Computed properties of Ni5AuAgIn5 (Cm)

The starting structure is that of NiIn (P6/mmm), with 1/6 of the Ni replaced by Ag and 1/6 of the In replaced by Au in one ordered arrangement.

Method
Quantum ESPRESSO relaxed the cell in PBEsol, with GBRV 1.5 ultrasoft PBEsol pseudopotentials, cutoffs of 50 Ry for the orbitals and 400 Ry for the density, and Gaussian smearing of 0.1 eV. A copy was also relaxed with the machine-learned potential SevenNet-l3i5.

Computing times, on virtual CPUs of a shared Intel Xeon server
Method | k-points | One run
PBEsol (Quantum ESPRESSO) | 7×7×4 | 6.1 min on 16 CPUs
r2SCAN (VASP) | 7×7×4 | not given
SevenNet-l3i5 | n/a | under 1 s on 1 CPU
One run is the wall time to compute the 12-atom cell from scratch, at fixed geometry with those k-points, plus any analysis of its bands, orbitals and charges, which differs between methods.

The properties listed below are for a state with no moment on Ni. The density of states is a broadened average over interpolated bands, and can be 20% or more from the value at the Fermi level itself.

Structure
data_Ni5AuAgIn5
_symmetry_space_group_name_H-M 'Cm'
_symmetry_Int_Tables_number 8
_cell_length_a 8.946
_cell_length_b 5.329
_cell_length_c 8.714
_cell_angle_alpha 90
_cell_angle_beta 90.25
_cell_angle_gamma 90
loop_
_atom_site_label
_atom_site_fract_x
_atom_site_fract_y
_atom_site_fract_z
Ni1 0.2502 0.2475 0.9968
Ni2 0.2468 0.2506 0.5015
Ni3 0.5022 0 0.4988
Ag1 0.502 0 0.0036
In1 0.3229 0 0.7423
In2 0.6789 0 0.7444
In3 0.9983 0 0.0103
In4 0.315 0 0.257
In5 0.9965 0 0.4928
Au1 0.6902 0 0.2541

Properties
Property | PBEsol | SevenNet-l3i5
Formation energy (eV/atom) | −0.115 | −0.103
Volume per atom (Å³) | 17.31 | 18.15
Bulk modulus (GPa) | n/a | 103
Density of states within 0.4 eV of E_F (states/eV per atom) | 0.49 | n/a

It has no band gap in PBEsol.

Stability
At 0 K, SevenNet-l3i5 finds no imaginary vibration in a supercell of 48 atoms.